Relaxed structures: Ba2MnReO6

One point defect at a time was put into Ba2MnReO6: O vacancy (site 1 of 2); Ba vacancy. The perfect cell has 30 atoms. Its lattice was held, and the atoms relaxed.

Ba2MnReO6 (I4/mmm), spin-polarized, relaxed in PBEsol:
{"group": "I4/mmm", "cell": {"a": 5.667, "c": 8.043}, "sites": [["Ba", "4d", 0, 0.5, 0.25], ["Mn", "2a", 0, 0, 0], ["O", "4e", 0, 0, 0.2593], ["O", "8h", 0.2418, 0.2418, 0.5], ["Re", "2b", 0, 0, 0.5]]}

A neutral O vacancy (site 1 of 2) in Ba2MnReO6 (I4/mmm), 30-atom cell, spin-polarized, relaxed in PBEsol (doubtful):
{"group": "Fmm2", "cell": {"a": 8.015, "b": 24.13, "c": 8.015}, "sites": [["Ba", "8b", 0.25, 0.25, 0.4169], ["Ba", "16e", 0.2486, 0.0842, 0.4177], ["Mn", "4a", 0, 0, 0.6634], ["Mn", "8c", 0, 0.1682, 0.1674], ["O", "4a", 0, 0, 0.4151], ["O", "8c", 0, 0.0774, 0.1444], ["O", "8c", 0, 0.0825, 0.676], ["O", "8c", 0, 0.1634, 0.4234], ["O", "8c", 0, 0.1668, 0.9094], ["O", "8c", 0, 0.2453, 0.6644], ["O", "8d", 0.2456, 0, 0.1721], ["O", "16e", 0.2426, 0.165, 0.6669], ["Re", "4a", 0, 0, 0.1744], ["Re", "8c", 0, 0.1652, 0.6678]]}

A neutral Ba vacancy in Ba2MnReO6 (I4/mmm), 30-atom cell, spin-polarized, relaxed in PBEsol:
{"group": "I-4m2", "cell": {"a": 5.667, "c": 24.13}, "sites": [["Ba", "2d", 0, 0.5, 0.75], ["Ba", "4f", 0, 0.5, 0.0867], ["Ba", "4f", 0, 0.5, 0.5834], ["Mn", "2b", 0, 0, 0.5], ["Mn", "4e", 0, 0, 0.1715], ["O", "4e", 0, 0, 0.0786], ["O", "4e", 0, 0, 0.2552], ["O", "4e", 0, 0, 0.4175], ["O", "8g", 0.2392, 0.2392, 0], ["O", "16j", 0.2324, 0.2404, 0.6634], ["Re", "2a", 0, 0, 0], ["Re", "4e", 0, 0, 0.3314]]}
